Trigonal NaRuS2 from first principles

NaRuS2 was built from NaRhS2 (P-3m1) by replacing Rh by Ru.

r2SCAN: meta-GGA DFT (our DFT code), gave the structure
HSE06: hybrid DFT (our DFT code), relaxed for itself
PBEsol: plane-wave DFT (our DFT code), relaxed for itself

Computing times, on virtual CPUs of a shared AMD EPYC server
Method | k-points | One run
r2SCAN (our DFT code) | 12×12×6 | 25 s on 1 CPU
PBEsol (our DFT code) | 12×12×6 | 20 s on 1 CPU
revTPSS (VASP) | 12×12×6 | not given
r2SCAN-L (VASP) | 12×12×6 | not given
r2SCAN+SOC (VASP) | 12×12×6 | not given
HSE06 (our DFT code) | 11×11×6 | 31 s on 4 CPUs
RPA@r2SCAN (VASP) | n/a | not given
PBEsol+DMFT (w2dynamics) | 16×16×8 | not given
One run is the wall time to compute the 4-atom cell from scratch, at fixed geometry with those k-points, plus any analysis of its bands, orbitals and charges, which differs between methods. The RPA's time for a cell covers about twenty starts of its program, on the primitive cell and several k-meshes, which count as one run. DMFT's k-points and times are for primitive cells, which can have fewer atoms, and one run covers its bands and all the iterations of its loop.

A machine-learned potential finds that this structure, once disturbed, distorts and gains at least 68 meV per atom. The formation energy's elemental references include the S8 molecule. HSE06 tends to make a metal's bands too wide and its moments too large, so a GGA is often nearer to measurement. The density of states is a broadened average over interpolated bands, and can be 20% or more from the value at the Fermi level itself. A review of the runs doubts the band gap and density of states from HSE06 (our DFT code), as a missing or small moment may come from starting with too little spin, or none.

data_NaRuS2
_symmetry_space_group_name_H-M 'P-3m1'
_symmetry_Int_Tables_number 164
_cell_length_a 3.61
_cell_length_b 3.61
_cell_length_c 6.289
_cell_angle_alpha 90
_cell_angle_beta 90
_cell_angle_gamma 120
loop_
_atom_site_label
_atom_site_fract_x
_atom_site_fract_y
_atom_site_fract_z
Na1 0 0 0
S1 0.3333 0.6667 0.3094
Ru1 0 0 0.5

Property | Method and value
Formation energy (eV/atom) | r2SCAN gives −0.763, HSE06 gives −0.697, PBEsol gives −0.644
Volume per atom (Å³) | r2SCAN gives 17.74, HSE06 gives 17.67, PBEsol gives 17.49
Bulk modulus (GPa) | r2SCAN gives 75, HSE06 gives 74, PBEsol gives 73
Density of states at E_F (states/eV per atom) | r2SCAN gives 1.04, HSE06 gives 0.67, PBEsol gives 0.97
Shear modulus (GPa) | r2SCAN gives 34, HSE06 gives 27, PBEsol gives 31
Debye temperature from elasticity (K) | r2SCAN gives 356, HSE06 gives 319, PBEsol gives 337

It has no band gap in r2SCAN, and the states at the Fermi level are mainly Ru d and S p. It has none in HSE06 either. Dynamical mean-field theory (PBEsol+DMFT in w2dynamics; U = 4.7 eV and J = 0.62 eV on Ru d; a static U of 3 eV on S p) describes the paramagnet at 600 K. Such results depend on U and J, and some true Mott insulators stay metals. The paramagnet is a Fermi liquid. It has a mass enhancement of 1.5 and no large unscreened d moment.

At 0 K, PBEsol finds no imaginary vibration at the zone centre, though HSE06 finds it unstable, with imaginary vibration at the zone centre (down to 171i cm⁻¹). The RPA's numerical error is about 5 meV per atom in a crystal with a clear gap and 15 in one without (40 in a magnetic metal), or at times three times that, so it doesn't resolve smaller differences. In RPA@r2SCAN (VASP), at the r2SCAN geometry, this crystal's formation energy from the elements is −0.760 eV/atom.